Relaxed structures: WMo

Hydrostatic pressure was applied to WMo. The atoms and the lattice relaxed at each pressure.

WMo (R-3m), at 12 GPa, relaxed in PBEsol (Quantum ESPRESSO):
{"group": "R-3m", "cell": {"a": 2.924, "c": 12.372}, "sites": [["Mo", "3b", 0, 0, 0.5], ["W", "3a", 0, 0, 0]]}
